Relaxed structures: ZrNb3B8

In ZrNb3B8, a fraction x of the Nb atoms was replaced by Ti. Every composition used one cell of 12 atoms with 3 of these sites, and the atoms and the lattice relaxed.

ZrNb3B8 (P6/mmm), relaxed in PBEsol (our DFT code):
{"group": "P6/mmm", "cell": {"a": 6.223, "c": 3.335}, "sites": [["B", "2d", "1/3", "2/3", 0.5], ["B", "6m", 0.1679, 0.3358, 0.5], ["Nb", "3f", 0, 0.5, 0], ["Zr", "1a", 0, 0, 0]]}

ZrTiNb2B8 (Cmmm), relaxed in PBE (VASP):
{"group": "Cmmm", "cell": {"a": 6.212, "b": 10.772, "c": 3.353}, "sites": [["B", "4j", 0, 0.1681, 0.5], ["B", "4j", 0, 0.3348, 0.5], ["B", "8q", 0.2453, 0.417, 0.5], ["Nb", "4e", 0.25, 0.25, 0], ["Ti", "2b", 0, 0.5, 0], ["Zr", "2a", 0, 0, 0]]}

ZrTiNb2B8 (Cmmm), relaxed in PBEsol (our DFT code):
{"group": "Cmmm", "cell": {"a": 6.182, "b": 10.721, "c": 3.317}, "sites": [["B", "4j", 0, 0.168, 0.5], ["B", "4j", 0, 0.3349, 0.5], ["B", "8q", 0.2452, 0.4171, 0.5], ["Nb", "4e", 0.25, 0.25, 0], ["Ti", "2b", 0, 0.5, 0], ["Zr", "2a", 0, 0, 0]]}

ZrTi2NbB8 (Cmmm), relaxed in PBE (VASP):
{"group": "Cmmm", "cell": {"a": 6.183, "b": 10.7, "c": 3.335}, "sites": [["B", "4j", 0, 0.1696, 0.5], ["B", "4j", 0, 0.3319, 0.5], ["B", "8q", 0.2479, 0.4141, 0.5], ["Nb", "2b", 0, 0.5, 0], ["Ti", "4e", 0.25, 0.25, 0], ["Zr", "2a", 0, 0, 0]]}

ZrTi2NbB8 (Cmmm), relaxed in PBEsol (our DFT code):
{"group": "Cmmm", "cell": {"a": 6.155, "b": 10.651, "c": 3.296}, "sites": [["B", "4j", 0, 0.1696, 0.5], ["B", "4j", 0, 0.3319, 0.5], ["B", "8q", 0.248, 0.414, 0.5], ["Nb", "2b", 0, 0.5, 0], ["Ti", "4e", 0.25, 0.25, 0], ["Zr", "2a", 0, 0, 0]]}

ZrTi3B8 (P6/mmm), relaxed in PBE (VASP):
{"group": "P6/mmm", "cell": {"a": 6.141, "c": 3.322}, "sites": [["B", "2d", "1/3", "2/3", 0.5], ["B", "6m", 0.1698, 0.3396, 0.5], ["Ti", "3f", 0, 0.5, 0], ["Zr", "1a", 0, 0, 0]]}

ZrTi3B8 (P6/mmm), relaxed in PBEsol (our DFT code):
{"group": "P6/mmm", "cell": {"a": 6.11, "c": 3.283}, "sites": [["B", "2d", "1/3", "2/3", 0.5], ["B", "6m", 0.1698, 0.3396, 0.5], ["Ti", "3f", 0, 0.5, 0], ["Zr", "1a", 0, 0, 0]]}
